Bi2IrMnO6 (P4mm)

This crystal was derived from Bi2IrFeO6 (P4mm; itself made from Bi2FeCoO6 by substitution) by replacing Fe by Mn.

Structure relaxed by PBE in the program VASP. Relaxed separately: the machine-learned potential MACE-MPA-0.

Computing times, on virtual CPUs of a shared server
Method | k-points | One run
PBE (VASP) | 8×8×4 | 2 min on 8 CPUs
MACE-MPA-0 | n/a | under 1 s on 1 CPU
One run is the wall time to compute the 10-atom cell from scratch, at fixed geometry with those k-points, plus any analysis of its bands, orbitals and charges, which differs between methods.

A machine-learned potential finds that this structure, once disturbed, distorts and gains at least 97 meV per atom. The density of states is a broadened average over interpolated bands, and can be 20% or more from the value at the Fermi level itself. PBE often misses the gap of magnetic compounds like this one. The formation energy's elemental references include antiferromagnetic fcc Mn. The spins were started parallel, and another order may lie lower.

data_Bi2IrMnO6
_symmetry_space_group_name_H-M 'P4mm'
_symmetry_Int_Tables_number 99
_cell_length_a 3.914
_cell_length_b 3.914
_cell_length_c 8.661
_cell_angle_alpha 90
_cell_angle_beta 90
_cell_angle_gamma 90
loop_
_atom_site_label
_atom_site_fract_x
_atom_site_fract_y
_atom_site_fract_z
O1 0.5 0.5 0.0865
O2 0.5 0.5 0.5686
O3 0 0.5 0.3639
O4 0 0.5 0.8471
Mn1 0.5 0.5 0.8059
Ir1 0.5 0.5 0.322
Bi1 0 0 0.0107
Bi2 0 0 0.5283

Property | Method and value
Formation energy (eV/atom) | PBE gives −0.994
Spin moment per atom (μB) | PBE gives 0.43
Volume per atom (Å³) | PBE gives 13.27, MACE-MPA-0 gives 14.24
Density of states at E_F (states/eV per atom) | PBE gives 0.37

It has no band gap in PBE, and the states at the Fermi level are mainly Ir d and O p.

At 0 K, MACE-MPA-0 finds it unstable, with imaginary vibration at the zone centre (down to 114i cm⁻¹).